Triclinic MnPtFe10 from first principles

This crystal was modelled from MnFe5 (Cm) by replacing 50% of the Mn by Pt in an ordered pattern.

Our DFT code relaxed the cell in PBEsol, with our DFT code's soft PAW datasets, plane waves to 420 eV, Gaussian smearing of 0.1 eV. That geometry also served for r2SCAN (VASP) and LDA (VASP). A copy was also relaxed with the hybrid HSE12s (our DFT code).

Computing times, on virtual CPUs of a shared AMD EPYC server
Method | k-points | One run
PBEsol (our DFT code) | 8×8×6 | 5.3 min on 4 CPUs
LDA (VASP) | 8×8×6 | not given
r2SCAN (VASP) | 8×8×6 | not given
HSE12s (our DFT code) | 8×8×6 | 15 min on 16 CPUs
One run is the wall time to compute the 12-atom cell from scratch, at fixed geometry with those k-points, plus any analysis of its bands, orbitals and charges, which differs between methods.

HSE12s tends to make a metal's bands too wide and its moments too large, so a GGA is often nearer to measurement. HSE12s is a refit of the screened hybrid HSE06, with more exact exchange of half the range. The density of states is a broadened average over interpolated bands, and can be 20% or more from the value at the Fermi level itself. The spins were started parallel, and another order may lie lower. A review of the runs doubts the spin moment per atom and density of states from HSE12s (our DFT code), as this method may have relaxed the cell to another structure than the given one.

The crystal is triclinic (P1). Its primitive cell in POSCAR format:
MnPtFe10
1.0
-4.482 1.2323 0.0318
0.019 4.9979 0.0368
1.4024 -2.5356 -5.6524
Pt Mn Fe
1 1 10
Direct
0.0035 0.9979 0.0038
0.004 0.4976 0.0028
0.1081 0.2817 0.61
0.1096 0.7775 0.6035
0.6629 0.1673 0.6643
0.6621 0.6583 0.662
0.7717 0.9465 0.2838
0.7731 0.4547 0.2828
0.3397 0.8275 0.3408
0.3409 0.3388 0.343
0.4418 0.1188 0.9406
0.4541 0.6051 0.942

Property | Method and value
Spin moment per atom (μB) | HSE12s gives 3.09, r2SCAN gives 2.50, LDA gives 0.00
Density of states within 0.4 eV of E_F (states/eV per atom) | HSE12s gives 0.28, r2SCAN gives 0.92, LDA gives 1.39

r2SCAN-L in the program VASP has no result, as it failed a test of convergence. The hybrid HSE06 in our DFT code has no result, as its relaxation didn't settle in 14 steps.